Ti2IrGe2 (P4/mbm)

The starting structure is a calculated one from the Alexandria database (agm003022994).

Structure relaxed by r2SCAN in the program VASP. Relaxed separately: PBEsol (VASP) and the machine-learned potential MACE-MPA-0.

Computing times, on virtual CPUs of a shared AMD EPYC server
Method | k-points | One run
r2SCAN (VASP) | 5×5×9 | not given
r2SCAN (GPAW) | 5×5×9 | 86 s on 8 CPUs
PBEsol (VASP) | 5×5×9 | not given
SCAN (VASP) | 5×5×9 | not given
MS0 (VASP) | 5×5×9 | not given
MACE-MPA-0 | n/a | under 1 s on 1 CPU
PBEsol+DMFT (w2dynamics) | 10×6×6 | not given
One run is the wall time to compute the 10-atom cell from scratch, at fixed geometry with those k-points, plus any analysis of its bands, orbitals and charges, which differs between methods. DMFT's k-points and times are for primitive cells, which can have fewer atoms, and one run covers its bands and all the iterations of its loop.

The density of states is a broadened average over interpolated bands, and can be 20% or more from the value at the Fermi level itself.

The crystal is tetragonal (P4/mbm). Its primitive cell in extended XYZ format, in Å:
10
Lattice="6.287 0 0 0 6.287 0 0 0 3.9393" pbc="T T T"
Ti 1.028 4.171 0
Ti 5.259 2.116 0
Ti 2.116 1.028 0
Ti 4.171 5.259 0
Ge 2.269 5.412 1.97
Ge 4.018 0.875 1.97
Ge 0.875 2.269 1.97
Ge 5.412 4.018 1.97
Ir 0 0 1.97
Ir 3.144 3.144 1.97

Formation energy (eV/atom): r2SCAN gives −0.700, PBEsol gives −0.690, MACE-MPA-0 gives −0.638
Volume per atom (Å³): r2SCAN gives 15.57, PBEsol gives 15.29, MACE-MPA-0 gives 15.43
Bulk modulus (GPa): MACE-MPA-0 gives 182
Density of states at E_F (states/eV per atom): r2SCAN gives 0.54, PBEsol gives 0.61

It has no band gap in r2SCAN, and the states at the Fermi level are mainly Ti d and Ir d. Dynamical mean-field theory (PBEsol+DMFT in w2dynamics; U = 3.7 eV and J = 0.57 eV on Ti d) describes the paramagnet at 600 K. Such results depend on U and J. The paramagnet is a Fermi liquid. It has a mass enhancement of 1.2 and no large unscreened d moment.

At 0 K, MACE-MPA-0 finds it unstable, with imaginary vibration in a supercell of 80 atoms (down to 63i cm⁻¹).